Computed properties of TiBr2I (Ama2)

The starting structure is a calculated one from the Open Quantum Materials Database.

How was it computed?
r2SCAN+D3(BJ): meta-GGA DFT (our DFT code), gave the structure
rVV10: plane-wave DFT (our DFT code), relaxed for itself
MS2: meta-GGA DFT (VASP), at the r2SCAN+D3(BJ) geometry
optPBE-vdW: plane-wave DFT (VASP), relaxed for itself

Computing times, on virtual CPUs of a shared AMD EPYC server
Method | k-points | One run
r2SCAN+D3(BJ) (our DFT code) | 6×7×7 | 4.1 min on 2 CPUs
r2SCAN+D3(BJ) (GPAW) | 6×7×7 | not given
rVV10 (our DFT code) | 6×7×7 | 2.8 min on 1 CPU
optPBE-vdW (VASP) | 6×7×7 | not given
MS2 (VASP) | 6×7×7 | not given
PBEsol+DMFT (w2dynamics) | 6×6×6 | not given
One run is the wall time to compute the 8-atom cell from scratch, at fixed geometry with those k-points, plus any analysis of its bands, orbitals and charges, which differs between methods. DMFT's k-points and times are for primitive cells, which can have fewer atoms, and one run covers its bands and all the iterations of its loop.

r2SCAN+D3(BJ) often misses the gap of magnetic compounds like this one. The formation energy's elemental references include the Br2 molecule and the I2 molecule. optPBE-vdW is a nonlocal van der Waals functional whose exchange was fitted to molecular dimers. The density of states is a broadened average over interpolated bands, and can be 20% or more from the value at the Fermi level itself. The spins were started parallel, and another order may lie lower.

Where are the atoms?
Orthorhombic, Ama2 (No. 40), with a = 6.060 Å, b = 6.676 Å, c = 12.202 Å
Ti 4a (0, 0, 0.0008)
Br 4b (3/4, 0.158, 0.1486), 4b (1/4, 0.308, 0.0074)
I 4b (1/4, 0.320, 0.3386)

What does the calculation predict?
Property | r2SCAN+D3(BJ) | rVV10 | MS2 | optPBE-vdW
Formation energy (eV/atom) | −1.478 | −1.396 | n/a | −1.423
Spin moment per atom (μB) | 0.04 | 0.04 | 0.05 | 0.04
Volume per atom (Å³) | 30.85 | 30.55 | n/a | 32.12
Density of states within 0.4 eV of E_F (states/eV per atom) | 0.64 | 1.03 | 0.81 | 1.10

It has no band gap in r2SCAN+D3(BJ), and the states at the Fermi level are mainly Ti d. Local-orbital LDA in the program SIESTA disagrees on the volume per atom, giving 27.70 Å³. The hybrid HSE06+D3(BJ) in our DFT code has no result, as its electronic state failed the program's own checks. The hybrid HSE06+D3(BJ) in the program VASP has no result, as it failed a test of convergence. Dynamical mean-field theory (PBEsol+DMFT in w2dynamics; U = 4.6 eV and J = 0.57 eV on Ti d; a static U of 3 eV on Br p and 3 eV on I p) describes the paramagnet at 600 K. Such results depend on U and J, and some true Mott insulators stay metals. The paramagnet is a Fermi liquid. It has a mass enhancement of 1.7 and no large unscreened d moment.